Relaxed structures: Ta3Mo2CrN6

The amount of O in Ta3Mo2CrN6 was varied, by putting it in place of one N atom (site 6 of 6) in cells of 36 and 12 atoms. In each cell the atoms and the lattice relaxed.

O substituting for N (site 6 of 6) in Ta3Mo2CrN6 (P3m1), 5.56% O, relaxed in PBEsol (VASP):
{"group": "P31m", "cell": {"a": 4.935, "c": 16.961}, "sites": [["Cr", "3c", 0, 0.6663, 0.5034], ["Mo", "3c", 0, 0.6567, 0.0008], ["Mo", "3c", 0, 0.6689, 0.6575], ["N", "1a", 0, 0, 0.2567], ["N", "1a", 0, 0, 0.574], ["N", "2b", "1/3", "2/3", 0.2565], ["N", "2b", "1/3", "2/3", 0.5744], ["N", "2b", "1/3", "2/3", 0.9141], ["N", "3c", 0, 0.3333, 0.4288], ["N", "3c", 0, 0.3342, 0.7421], ["N", "3c", 0, 0.3353, 0.0826], ["O", "1a", 0, 0, 0.9116], ["Ta", "3c", 0, 0.6597, 0.8271], ["Ta", "3c", 0, 0.6666, 0.3438], ["Ta", "3c", 0, 0.6682, 0.1698]]}

O substituting for N (site 6 of 6) in Ta3Mo2CrN6 (P3m1), 16.7% O, relaxed in PBEsol (VASP):
12
Lattice="-1.4182 2.4564 0 -1.4182 -2.4564 0 0 0 17.1769" pbc="T T T"
Mo 0 0 0.116
N -1.418 0.819 1.453
Ta 0 0 2.972
N -1.418 -0.819 4.439
Ta 0 0 5.923
N -1.418 0.819 7.371
Cr 0 0 8.639
N -1.418 -0.819 9.841
Mo 0 0 11.261
N -1.418 0.819 12.693
Ta 0 0 14.13
O -1.418 -0.819 15.634
